Relaxed structures: Ni2AuInSb

Films of Ni2AuInSb with (11-20) faces were cut to different thicknesses. Each has the bulk's composition, and bare surfaces. Indices refer to the conventional cell of the ordered crystal (P3m1). The in-plane lattice was held at the bulk's, and all atoms relaxed.

The (11-20) surface of Ni2AuInSb (P3m1), 4.2 Å film, relaxed in r2SCAN:
10
Lattice="5.4408 0 0 0 7.3541 0 0 0 15.1157" pbc="T T F"
Sb 3.198 6.182 6.24
In 5.29 3.569 6.481
Au 1.265 1.286 6.615
Ni 2.599 3.621 6.714
Ni 3.97 1.276 6.803
Ni 3.97 4.953 8.313
Ni 2.599 7.298 8.402
Au 1.265 4.963 8.501
In 5.29 7.246 8.634
Sb 3.198 2.505 8.876

The (11-20) surface of Ni2AuInSb (P3m1), 4.2 Å film, relaxed in PBEsol:
10
Lattice="5.3901 0 0 0 7.3257 0 0 0 15.1157" pbc="T T F"
Sb 3.122 6.174 6.267
In 5.252 3.552 6.476
Au 1.269 1.27 6.63
Ni 2.581 3.606 6.669
Ni 3.947 1.27 6.805
Ni 3.947 4.933 8.311
Ni 2.581 7.269 8.447
Au 1.269 4.933 8.485
In 5.252 7.214 8.64
Sb 3.122 2.511 8.848

The (11-20) surface of Ni2AuInSb (P3m1), 4.2 Å film, relaxed in r2SCAN+rVV10:
10
Lattice="5.4086 0 0 0 7.3239 0 0 0 15.1157" pbc="T T F"
Sb 3.174 6.161 6.243
In 5.262 3.559 6.471
Au 1.257 1.272 6.615
Ni 2.585 3.605 6.703
Ni 3.948 1.272 6.801
Ni 3.948 4.934 8.315
Ni 2.585 7.267 8.413
Au 1.257 4.934 8.5
In 5.262 7.221 8.645
Sb 3.174 2.499 8.873

The (11-20) surface of Ni2AuInSb (P3m1), 6.3 Å film, relaxed in r2SCAN:
15
Lattice="5.4408 0 0 0 7.3541 0 0 0 17.2314" pbc="T T F"
Sb 3.096 6.206 6.353
In 5.337 3.589 6.513
Au 1.287 1.239 6.608
Ni 2.659 3.745 6.598
Ni 4.015 1.199 6.703
Sb 3.131 2.468 8.616
Au 1.202 4.882 8.616
Ni 3.921 5.002 8.616
Ni 2.605 7.265 8.616
In 5.319 7.26 8.616
Ni 4.015 1.199 10.528
Au 1.287 1.239 10.623
Ni 2.659 3.745 10.634
In 5.337 3.589 10.719
Sb 3.096 6.206 10.878

The (11-20) surface of Ni2AuInSb (P3m1), 6.3 Å film, relaxed in PBEsol:
15
Lattice="5.3901 0 0 0 7.3257 0 0 0 17.2314" pbc="T T F"
Sb 3.036 6.18 6.367
In 5.292 3.578 6.542
Au 1.284 1.229 6.6
Ni 2.634 3.709 6.583
Ni 3.98 1.204 6.699
Sb 3.071 2.458 8.616
Au 1.218 4.883 8.616
Ni 3.901 4.975 8.616
Ni 2.595 7.244 8.616
In 5.275 7.244 8.616
Ni 3.98 1.204 10.532
Au 1.284 1.229 10.632
Ni 2.634 3.709 10.648
In 5.292 3.578 10.689
Sb 3.036 6.18 10.865

The (11-20) surface of Ni2AuInSb (P3m1), 6.3 Å film, relaxed in r2SCAN+rVV10:
15
Lattice="5.4086 0 0 0 7.3239 0 0 0 17.2314" pbc="T T F"
Sb 3.071 6.179 6.351
In 5.307 3.585 6.517
Au 1.279 1.233 6.612
Ni 2.641 3.72 6.592
Ni 3.992 1.199 6.701
Sb 3.109 2.458 8.616
Au 1.203 4.864 8.616
Ni 3.901 4.975 8.616
Ni 2.596 7.234 8.616
In 5.288 7.232 8.616
Ni 3.992 1.199 10.53
Au 1.279 1.233 10.619
Ni 2.641 3.72 10.64
In 5.307 3.585 10.714
Sb 3.071 6.179 10.88

The (11-20) surface of Ni2AuInSb (P3m1), 8.5 Å film, relaxed in r2SCAN:
20
Lattice="5.4408 0 0 0 7.3541 0 0 0 19.3471" pbc="T T F"
Sb 3.068 6.193 6.325
Au 1.293 1.259 6.535
In 5.346 3.587 6.538
Ni 2.66 3.715 6.622
Ni 3.983 1.239 6.692
Ni 3.956 4.954 8.53
Ni 2.645 7.32 8.553
In 5.351 7.306 8.558
Sb 3.122 2.454 8.686
Au 1.221 4.873 8.663
Au 1.221 1.196 10.684
Sb 3.122 6.131 10.661
Ni 3.956 1.277 10.817
Ni 2.645 3.643 10.795
In 5.351 3.629 10.789
Ni 2.66 0.037 12.726
Ni 3.983 4.916 12.655
Au 1.293 4.936 12.813
In 5.346 7.264 12.809
Sb 3.068 2.516 13.022

The (11-20) surface of Ni2AuInSb (P3m1), 8.5 Å film, relaxed in PBEsol:
20
Lattice="5.3901 0 0 0 7.3257 0 0 0 19.3471" pbc="T T F"
Sb 3.013 6.168 6.348
Au 1.291 1.249 6.549
In 5.295 3.575 6.546
Ni 2.627 3.687 6.615
Ni 3.959 1.233 6.695
Ni 3.925 4.932 8.536
Ni 2.621 7.295 8.567
In 5.302 7.288 8.579
Sb 3.081 2.444 8.682
Au 1.227 4.863 8.652
Au 1.227 1.2 10.695
Sb 3.081 6.107 10.665
Ni 3.925 1.27 10.811
Ni 2.621 3.632 10.78
In 5.302 3.625 10.768
Ni 2.627 0.024 12.732
Ni 3.959 4.896 12.653
Au 1.291 4.911 12.798
In 5.295 7.237 12.801
Sb 3.013 2.505 12.999

The (11-20) surface of Ni2AuInSb (P3m1), 8.5 Å film, relaxed in r2SCAN+rVV10:
20
Lattice="5.4086 0 0 0 7.3239 0 0 0 19.3471" pbc="T T F"
Sb 3.048 6.166 6.33
Au 1.282 1.25 6.549
In 5.316 3.583 6.541
Ni 2.642 3.694 6.621
Ni 3.963 1.235 6.694
Ni 3.936 4.928 8.539
Ni 2.629 7.288 8.555
In 5.315 7.279 8.573
Sb 3.099 2.444 8.686
Au 1.222 4.856 8.665
Au 1.222 1.194 10.682
Sb 3.099 6.106 10.661
Ni 3.936 1.266 10.808
Ni 2.629 3.626 10.792
In 5.315 3.617 10.774
Ni 2.642 0.032 12.726
Ni 3.963 4.897 12.653
Au 1.282 4.912 12.798
In 5.316 7.245 12.806
Sb 3.048 2.504 13.018
